Computed properties of Cr5NiPt2N2 (I4/mmm)

Cr5NiPt2N2 was derived from V3PtN (Pm-3m) by replacing V by Cr, then replacing Cr by Ni, then replacing 83.3% of the Ni by Cr in an ordered pattern.

Method
We optimised the atoms and lattice with plane-wave r2SCAN in our DFT code, keeping the symmetry. We then ran r2SCAN+rVV10 (VASP) on the result. For comparison we relaxed it with the machine-learned potential PET-OMat-S.

Computing times, on virtual CPUs of a shared AMD EPYC server
Method | k-points | One run
r2SCAN (our DFT code) | 8×8×8 | 2.3 min on 1 CPU
r2SCAN+rVV10 (VASP) | 8×8×8 | not given
PET-OMat-S | n/a | under 1 s on 1 CPU
PBEsol+DMFT (w2dynamics) | 8×8×8 | not given
One run is the wall time to compute the 10-atom cell from scratch, at fixed geometry with those k-points, plus any analysis of its bands, orbitals and charges, which differs between methods. DMFT's k-points and times are for primitive cells, which can have fewer atoms, and one run covers its bands and all the iterations of its loop.

r2SCAN tends to overstate a metal's moments. The density of states is a broadened average over interpolated bands, and can be 20% or more from the value at the Fermi level itself. The spins were started parallel, and another order may lie lower.

Properties
Formation energy (eV/atom): r2SCAN gives −0.290, PET-OMat-S gives −0.329
Spin moment per atom (μB): r2SCAN gives 1.36, r2SCAN+rVV10 gives 1.23
Volume per atom (Å³): r2SCAN gives 11.93, PET-OMat-S gives 11.59
Bulk modulus (GPa): PET-OMat-S gives 148
Density of states within 0.4 eV of E_F (states/eV per atom): r2SCAN gives 0.86, r2SCAN+rVV10 gives 0.93

It has no band gap in r2SCAN, and the states at the Fermi level are mainly Cr d. The hybrid HSE06 in our DFT code has no result, as its electronic state failed the program's own checks. Dynamical mean-field theory (PBEsol+DMFT in w2dynamics; U = 5.7 eV and J = 0.7 eV on Cr d; U = 8.9 eV and J = 0.93 eV on Ni d; a static U of 6 eV on N p) describes the paramagnet at 600 K. Such results depend on U and J, and some true Mott insulators stay metals. The paramagnet is a bad metal, in which d electrons of Cr scatter too strongly to form quasiparticles, so it has no mass enhancement. It has unscreened d moments of up to 2.7 μB.

Stability
At 0 K, r2SCAN finds no imaginary vibration at the zone centre.

Structure
The crystal is tetragonal (I4/mmm). Its primitive cell in extended XYZ format, in Å:
10
Lattice="3.8926 0 3.9149 -3.8926 3.9149 0 0 -3.9149 3.9149" pbc="T T T"
N 1.928 -1.957 5.872
N -1.928 1.957 1.957
Ni 0 1.957 1.957
Cr 0 -1.957 1.957
Cr 1.946 0 1.957
Cr -1.946 0 1.957
Cr 1.946 -1.957 3.915
Cr -1.946 1.957 0
Pt 0 0 0
Pt 0 0 3.915